Relaxed structures: CeO2

In CeO2, one Ce atom in 16 was replaced by Sc or Lu. All runs used one cell of 48 atoms, in which the atoms and the lattice relaxed.

CeO2 (Fm-3m), relaxed in r2SCAN+D4+SOC (our DFT code):
{"group": "Fm-3m", "cell": {"a": 5.425}, "sites": [["Ce", "4a", 0, 0, 0], ["O", "8c", 0.25, 0.25, 0.25]]}

Lu substituting for Ce in CeO2 (Fm-3m), 1 in 16, relaxed in r2SCAN (our DFT code):
{"group": "Im-3m", "cell": {"a": 10.857}, "sites": [["Ce", "6b", 0, 0, 0.5], ["Ce", "24h", 0, 0.2484, 0.2484], ["Lu", "2a", 0, 0, 0], ["O", "16f", 0.1244, 0.1244, 0.1244], ["O", "48k", 0.1249, 0.1249, 0.3748]]}

Lu substituting for Ce in CeO2 (Fm-3m), 1 in 16, relaxed in PBEsol (our DFT code):
{"group": "Im-3m", "cell": {"a": 10.779}, "sites": [["Ce", "6b", 0, 0, 0.5], ["Ce", "24h", 0, 0.2485, 0.2485], ["Lu", "2a", 0, 0, 0], ["O", "16f", 0.1246, 0.1246, 0.1246], ["O", "48k", 0.1249, 0.1249, 0.3749]]}

Lu substituting for Ce in CeO2 (Fm-3m), 1 in 16, relaxed in LDA (VASP):
{"group": "Im-3m", "cell": {"a": 10.708}, "sites": [["Ce", "6b", 0, 0, 0.5], ["Ce", "24h", 0, 0.2486, 0.2486], ["Lu", "2a", 0, 0, 0], ["O", "16f", 0.1244, 0.1244, 0.1244], ["O", "48k", 0.125, 0.125, 0.3749]]}

Lu substituting for Ce in CeO2 (Fm-3m), 1 in 16, relaxed in r2SCAN+D4+SOC (our DFT code):
{"group": "Im-3m", "cell": {"a": 10.831}, "sites": [["Ce", "6b", 0, 0, 0.5], ["Ce", "24h", 0, 0.2484, 0.2484], ["Lu", "2a", 0, 0, 0], ["O", "16f", 0.1241, 0.1241, 0.1241], ["O", "48k", 0.125, 0.125, 0.3747]]}

Lu substituting for Ce in CeO2 (Fm-3m), 1 in 16, relaxed in optB88-vdW (CP2K):
{"group": "Im-3m", "cell": {"a": 10.998}, "sites": [["Ce", "6b", 0, 0, 0.5], ["Ce", "24h", 0, 0.2486, 0.2486], ["Lu", "2a", 0, 0, 0], ["O", "16f", 0.1234, 0.1234, 0.1234], ["O", "48k", 0.1249, 0.1249, 0.3747]]}
